Crystal record: Ag2InAu (P4/mmm)

This crystal was built from Ag2InSn (P4/mmm; itself made from Ag3In by substitution) by replacing Sn by Au.

We optimised the atoms and lattice with plane-wave r2SCAN in our DFT code, keeping the symmetry. For comparison we relaxed it with PBEsol (our DFT code).

Computing times, on virtual CPUs of a shared Intel Xeon (Granite Rapids) server
Method | k-points | One run
r2SCAN (our DFT code) | 9×9×9 | 67 s on 1 CPU
r2SCAN (VASP) | 9×9×9 | not given
PBEsol (our DFT code) | 9×9×9 | 38 s on 1 CPU
r2SCAN+rVV10+SOC (our DFT code) | 9×9×9 | 1.9 min on 2 CPUs
One run is the wall time to compute the 4-atom cell from scratch, at fixed geometry with those k-points, plus any analysis of its bands, orbitals and charges, which differs between methods.

The plasma energy is the unscreened one, from the bands' slopes on the Fermi surface, which was sampled on a fine grid of its own, and not on the k-mesh. It is not the plasmon's energy, which is shifted by transitions between bands. Among metals that have been measured, Drude fits to optical data mostly come within 10% of such values for simple and noble metals. They are up to about 40% lower for transition metals and their compounds, and lower still for strongly correlated ones. The mean over directions is a root mean square. Spin-orbit coupling can matter with Au: in tests on metals with 5d elements, it lowered the plasma energy by 5% typically and 17% at most. The product ρλ of resistivity and mean free path follows from the Fermi surface alone, which was sampled on a fine grid of its own, and not on the k-mesh. It assumes one mean free path λ for all electrons, and gives neither ρ nor λ by itself. The smaller it is, the less resistivity a thin film's or wire's surfaces add. As a guide to real films it is rough: among metals that have been measured, fits to resistivity against thickness match it for some, and are larger for most, at times tenfold. The mean over directions is a harmonic one. Spin-orbit coupling can matter with Au: in tests on W and Pt, it raised ρλ by 10 to 25%.

The crystal is tetragonal (P4/mmm). Its primitive cell in POSCAR format:
Ag2InAu
1.0
4.0965 0 0
0 4.0965 0
0 0 4.3864
Ag In Au
2 1 1
Direct
0.5 0 0.5
0 0.5 0.5
0 0 0
0.5 0.5 0

At 0 K, PBEsol finds no imaginary vibration in a supercell of 108 atoms.

Property | Method and value
Formation energy (eV/atom) | r2SCAN gives −0.111, PBEsol gives −0.112
Volume per atom (Å³) | r2SCAN gives 18.40, PBEsol gives 17.81
Drude plasma energy (mean over directions), in eV | r2SCAN gives 8.49, PBEsol gives 8.32
Resistivity times mean free path, ρλ (mean over directions), in 10⁻¹⁶ Ω m² | r2SCAN gives 9.44, PBEsol gives 9.36

It has no band gap in r2SCAN.